SrAg2Sn3 (P6/mmm)

SrAg2Sn3 was built from BaAg2Sn3 (P6/mmm) by replacing Ba by Sr.

We optimised the atoms and lattice with plane-wave PBEsol in our DFT code, keeping the symmetry. For comparison we relaxed it with the hybrid HSE06 (our DFT code) and the machine-learned potential MACE-MPA-0.

Computing times, on virtual CPUs of a shared AMD EPYC server
Method | k-points | One run
PBEsol (our DFT code) | 7×7×8 | 28 s on 1 CPU
MS-PBEl (VASP) | 7×7×8 | not given
r2SCAN (VASP) | 7×7×8 | not given
HSEsol (our DFT code) | 6×6×7 | 29 s on 6 CPUs
HSE06 (our DFT code) | 6×6×7 | 31 s on 6 CPUs
MACE-MPA-0 | n/a | under 1 s on 1 CPU
One run is the wall time to compute the 6-atom cell from scratch, at fixed geometry with those k-points, plus any analysis of its bands, orbitals and charges, which differs between methods.

A machine-learned potential finds that this structure, once disturbed, distorts and gains at least 13 meV per atom. HSE06 tends to make a metal's bands too wide and its moments too large, so a GGA is often nearer to measurement. The density of states is a broadened average over interpolated bands, and can be 20% or more from the value at the Fermi level itself.

data_SrAg2Sn3
_symmetry_space_group_name_H-M 'P6/mmm'
_symmetry_Int_Tables_number 191
_cell_length_a 6.311
_cell_length_b 6.311
_cell_length_c 4.469
_cell_angle_alpha 90
_cell_angle_beta 90
_cell_angle_gamma 120
loop_
_atom_site_label
_atom_site_fract_x
_atom_site_fract_y
_atom_site_fract_z
Ag1 0.3333 0.6667 0
Sn1 0 0.5 0.5
Sr1 0 0 0

Formation energy (eV/atom): PBEsol gives −0.256, HSE06 gives −0.233, MACE-MPA-0 gives −0.233
Volume per atom (Å³): PBEsol gives 25.69, HSE06 gives 26.39, MACE-MPA-0 gives 27.08
Bulk modulus (GPa): PBEsol gives 56, HSE06 gives 53, MACE-MPA-0 gives 42
Density of states at E_F (states/eV per atom): PBEsol gives 0.41, HSE06 gives 0.27
Shear modulus (GPa): PBEsol gives 11, HSE06 gives 17, MACE-MPA-0 gives 11

It has no band gap in PBEsol. It has none in HSEsol or HSE06 either. Local-orbital BLYP in the program SIESTA disagrees on the volume per atom, giving 29.64 Å³.

At 0 K, PBEsol finds a vibration that is very soft or unstable, though PBEsol in the program VASP finds no imaginary vibration at the zone centre.